Crystal record: TiMn6Ge6 (P6/mmm)

The starting structure is that of ScMn6Ge6 (P6/mmm), with Sc replaced by Ti.

Method
VASP relaxed the atoms and the lattice in PBE, with PBE PAW potentials (Ti_pv, Mn_pv, Ge_d), a 520 eV cutoff, Gaussian smearing of 0.1 eV and 6×6×3 k-points along the computed cell's own vectors. The spins are collinear and spin–orbit coupling is left out, so no moment has an orbital part. An atom's moment is the part within a sphere round it, so the atoms' moments needn't add up to the cell's. In a test, such moments on V to Ni lay typically 0.2 to 0.4 μB from measured ordered moments. In a test, a search of spin orders like the one below ended with antiparallel spins for three in four known antiferromagnets, and with parallel ones for seven in eight ferromagnets.

Computing times, on virtual CPUs of a shared Intel Xeon server
Method | k-points | Work | Runs | Total CPU time
PBE (VASP) | 6×6×3 | 1 cell of 13 atoms, relaxed | 5 | 4.6 h
A total includes any relaxation, mostly from another method's geometry, and further runs for band edges, spin states, other properties or references, whose cells and meshes can differ.

The PBE formation energy is against the pure elements, each relaxed by the same method, and has no fitted corrections. In a test on known compounds, such values lay typically 0.05 eV per atom from measured enthalpies, and over 0.18 in one case of ten. It doesn't show whether the crystal is stable against other compounds.

Structure
The crystal is hexagonal (P6/mmm). Its 13-atom cell in extended XYZ format, in Å:
13
Lattice="5.0879 0 0 -2.544 4.4063 0 0 0 8.1063" pbc="T T T"
Ti 0 0 4.053
Mn 1.272 2.203 2.037
Mn -1.272 2.203 2.037
Mn 2.544 0 6.07
Mn 1.272 2.203 6.07
Mn -1.272 2.203 6.07
Mn 2.544 0 2.037
Ge 0 0 6.728
Ge 0 2.938 4.053
Ge 2.544 1.469 4.053
Ge 0 2.938 0
Ge 2.544 1.469 0
Ge 0 0 1.378

Spin moments in μB, in the same order of atoms:
PBE: −0.27 2.15 2.15 2.15 2.15 2.15 2.15 −0.09 −0.07 −0.07 −0.09 −0.09 −0.09

Results
Property | Method and value
Net spin moment of the 13-atom cell | PBE gives 12.21 μB
Formation energy | PBE gives −0.244 eV/atom
Volume | PBE gives 13.98 Å³ per atom

In PBE the state given has parallel spins, and no gap or one of under 0.1 eV. Its spins started with sizes of 4 μB on Mn. The crystal was first relaxed from a start with parallel spins, and two other patterns of signs were then tried at that geometry. The first state is the one given. The nearest other had antiparallel spins that cancel, and lay 32 meV per atom of Mn above it. An order that wasn't tried may lie lower. The relaxation kept the symmetry of the atoms and their starting spins. Any distortions of under 0.02 Å were then averaged out.